Relaxed structures: Ca4PdAg

In Ca4PdAg, one Pd atom in 4 was replaced by Ni, Zn or Pt. All runs used one cell of 24 atoms, in which the atoms and the lattice relaxed.

Ca4PdAg (P4/mcc), relaxed in r2SCAN:
{"group": "P4/mcc", "cell": {"a": 7.276, "c": 6.665}, "sites": [["Ag", "2c", 0.5, 0.5, 0.25], ["Ca", "8m", 0.1718, 0.3096, 0], ["Pd", "2a", 0, 0, 0.25]]}

Ca4PdAg (P4/mcc), relaxed in r2SCAN+rVV10:
{"group": "P4/mcc", "cell": {"a": 7.245, "c": 6.613}, "sites": [["Ag", "2c", 0.5, 0.5, 0.25], ["Ca", "8m", 0.1715, 0.3105, 0], ["Pd", "2a", 0, 0, 0.25]]}

Ca4PdAg (P4/mcc), relaxed in HSE06:
{"group": "P4/mcc", "cell": {"a": 7.384, "c": 6.666}, "sites": [["Ag", "2c", 0.5, 0.5, 0.25], ["Ca", "8m", 0.1687, 0.311, 0], ["Pd", "2a", 0, 0, 0.25]]}

Ca4PdAg (P4/mcc), relaxed in HSEsol:
{"group": "P4/mcc", "cell": {"a": 7.288, "c": 6.575}, "sites": [["Ag", "2c", 0.5, 0.5, 0.25], ["Ca", "8m", 0.1696, 0.3111, 0], ["Pd", "2a", 0, 0, 0.25]]}

Ni substituting for Pd in Ca4PdAg (P4/mcc), 1 in 4, relaxed in r2SCAN:
{"group": "I422", "cell": {"a": 10.284, "c": 13.253}, "sites": [["Ag", "4c", 0, 0.5, 0], ["Ag", "4d", 0, 0.5, 0.25], ["Ca", "16k", 0.0691, 0.2385, 0.6237], ["Ca", "16k", 0.0694, 0.2413, 0.1252], ["Ni", "2b", 0, 0, 0.5], ["Pd", "2a", 0, 0, 0], ["Pd", "4e", 0, 0, 0.2494]]}

Ni substituting for Pd in Ca4PdAg (P4/mcc), 1 in 4, relaxed in PBEsol:
{"group": "I422", "cell": {"a": 10.241, "c": 12.79}, "sites": [["Ag", "4c", 0, 0.5, 0], ["Ag", "4d", 0, 0.5, 0.25], ["Ca", "16k", 0.0718, 0.2384, 0.6238], ["Ca", "16k", 0.0724, 0.2415, 0.1251], ["Ni", "2b", 0, 0, 0.5], ["Pd", "2a", 0, 0, 0], ["Pd", "4e", 0, 0, 0.2491]]}

Ni substituting for Pd in Ca4PdAg (P4/mcc), 1 in 4, relaxed in r2SCAN+rVV10:
{"group": "I422", "cell": {"a": 10.243, "c": 13.147}, "sites": [["Ag", "4c", 0, 0.5, 0], ["Ag", "4d", 0, 0.5, 0.25], ["Ca", "16k", 0.0696, 0.2387, 0.6238], ["Ca", "16k", 0.0701, 0.2416, 0.1251], ["Ni", "2b", 0, 0, 0.5], ["Pd", "2a", 0, 0, 0], ["Pd", "4e", 0, 0, 0.2491]]}

Ni substituting for Pd in Ca4PdAg (P4/mcc), 1 in 4, relaxed in HSE06:
{"group": "I422", "cell": {"a": 10.432, "c": 13.273}, "sites": [["Ag", "4c", 0, 0.5, 0], ["Ag", "4d", 0, 0.5, 0.25], ["Ca", "16k", 0.0712, 0.2375, 0.6236], ["Ca", "16k", 0.0712, 0.2402, 0.1253], ["Ni", "2b", 0, 0, 0.5], ["Pd", "2a", 0, 0, 0], ["Pd", "4e", 0, 0, 0.2505]]}

Ni substituting for Pd in Ca4PdAg (P4/mcc), 1 in 4, relaxed in HSEsol:
{"group": "I422", "cell": {"a": 10.29, "c": 13.106}, "sites": [["Ag", "4c", 0, 0.5, 0], ["Ag", "4d", 0, 0.5, 0.25], ["Ca", "16k", 0.0707, 0.2379, 0.6237], ["Ca", "16k", 0.0707, 0.2407, 0.1252], ["Ni", "2b", 0, 0, 0.5], ["Pd", "2a", 0, 0, 0], ["Pd", "4e", 0, 0, 0.2498]]}

Zn substituting for Pd in Ca4PdAg (P4/mcc), 1 in 4, relaxed in r2SCAN:
{"group": "I422", "cell": {"a": 10.374, "c": 13.263}, "sites": [["Ag", "4c", 0, 0.5, 0], ["Ag", "4d", 0, 0.5, 0.25], ["Ca", "16k", 0.068, 0.2449, 0.6281], ["Ca", "16k", 0.073, 0.2403, 0.124], ["Pd", "2a", 0, 0, 0], ["Pd", "4e", 0, 0, 0.2461], ["Zn", "2b", 0, 0, 0.5]]}

Zn substituting for Pd in Ca4PdAg (P4/mcc), 1 in 4, relaxed in PBEsol:
{"group": "I422", "cell": {"a": 10.263, "c": 12.999}, "sites": [["Ag", "4c", 0, 0.5, 0], ["Ag", "4d", 0, 0.5, 0.25], ["Ca", "16k", 0.0692, 0.245, 0.6282], ["Ca", "16k", 0.0742, 0.2406, 0.124], ["Pd", "2a", 0, 0, 0], ["Pd", "4e", 0, 0, 0.2459], ["Zn", "2b", 0, 0, 0.5]]}

Zn substituting for Pd in Ca4PdAg (P4/mcc), 1 in 4, relaxed in r2SCAN+rVV10:
{"group": "I422", "cell": {"a": 10.325, "c": 13.18}, "sites": [["Ag", "4c", 0, 0.5, 0], ["Ag", "4d", 0, 0.5, 0.25], ["Ca", "16k", 0.0684, 0.245, 0.6281], ["Ca", "16k", 0.0734, 0.2406, 0.124], ["Pd", "2a", 0, 0, 0], ["Pd", "4e", 0, 0, 0.2458], ["Zn", "2b", 0, 0, 0.5]]}

Zn substituting for Pd in Ca4PdAg (P4/mcc), 1 in 4, relaxed in HSE06:
{"group": "I422", "cell": {"a": 10.505, "c": 13.362}, "sites": [["Ag", "4c", 0, 0.5, 0], ["Ag", "4d", 0, 0.5, 0.25], ["Ca", "16k", 0.0698, 0.2446, 0.6283], ["Ca", "16k", 0.0742, 0.2391, 0.1242], ["Pd", "2a", 0, 0, 0], ["Pd", "4e", 0, 0, 0.2467], ["Zn", "2b", 0, 0, 0.5]]}

Zn substituting for Pd in Ca4PdAg (P4/mcc), 1 in 4, relaxed in HSEsol:
{"group": "I422", "cell": {"a": 10.366, "c": 13.186}, "sites": [["Ag", "4c", 0, 0.5, 0], ["Ag", "4d", 0, 0.5, 0.25], ["Ca", "16k", 0.0689, 0.2448, 0.6285], ["Ca", "16k", 0.0741, 0.2397, 0.124], ["Pd", "2a", 0, 0, 0], ["Pd", "4e", 0, 0, 0.2449], ["Zn", "2b", 0, 0, 0.5]]}

Pt substituting for Pd in Ca4PdAg (P4/mcc), 1 in 4, relaxed in r2SCAN:
{"group": "I422", "cell": {"a": 10.272, "c": 13.322}, "sites": [["Ag", "4c", 0, 0.5, 0], ["Ag", "4d", 0, 0.5, 0.25], ["Ca", "16k", 0.068, 0.2374, 0.6241], ["Ca", "16k", 0.069, 0.2421, 0.1247], ["Pd", "2a", 0, 0, 0], ["Pd", "4e", 0, 0, 0.2431], ["Pt", "2b", 0, 0, 0.5]]}

Pt substituting for Pd in Ca4PdAg (P4/mcc), 1 in 4, relaxed in PBEsol:
{"group": "I422", "cell": {"a": 10.211, "c": 12.925}, "sites": [["Ag", "4c", 0, 0.5, 0], ["Ag", "4d", 0, 0.5, 0.25], ["Ca", "16k", 0.0702, 0.2378, 0.6244], ["Ca", "16k", 0.0719, 0.2424, 0.1246], ["Pd", "2a", 0, 0, 0], ["Pd", "4e", 0, 0, 0.243], ["Pt", "2b", 0, 0, 0.5]]}

Pt substituting for Pd in Ca4PdAg (P4/mcc), 1 in 4, relaxed in r2SCAN+rVV10:
{"group": "I422", "cell": {"a": 10.227, "c": 13.224}, "sites": [["Ag", "4c", 0, 0.5, 0], ["Ag", "4d", 0, 0.5, 0.25], ["Ca", "16k", 0.0687, 0.2379, 0.6241], ["Ca", "16k", 0.0695, 0.2422, 0.1247], ["Pd", "2a", 0, 0, 0], ["Pd", "4e", 0, 0, 0.2438], ["Pt", "2b", 0, 0, 0.5]]}

Pt substituting for Pd in Ca4PdAg (P4/mcc), 1 in 4, relaxed in HSE06:
{"group": "I422", "cell": {"a": 10.419, "c": 13.336}, "sites": [["Ag", "4c", 0, 0.5, 0], ["Ag", "4d", 0, 0.5, 0.25], ["Ca", "16k", 0.0702, 0.2362, 0.6238], ["Ca", "16k", 0.071, 0.2411, 0.1248], ["Pd", "2a", 0, 0, 0], ["Pd", "4e", 0, 0, 0.2433], ["Pt", "2b", 0, 0, 0.5]]}

Pt substituting for Pd in Ca4PdAg (P4/mcc), 1 in 4, relaxed in HSEsol:
{"group": "I422", "cell": {"a": 10.281, "c": 13.164}, "sites": [["Ag", "4c", 0, 0.5, 0], ["Ag", "4d", 0, 0.5, 0.25], ["Ca", "16k", 0.0699, 0.237, 0.6239], ["Ca", "16k", 0.0704, 0.2414, 0.1248], ["Pd", "2a", 0, 0, 0], ["Pd", "4e", 0, 0, 0.2439], ["Pt", "2b", 0, 0, 0.5]]}
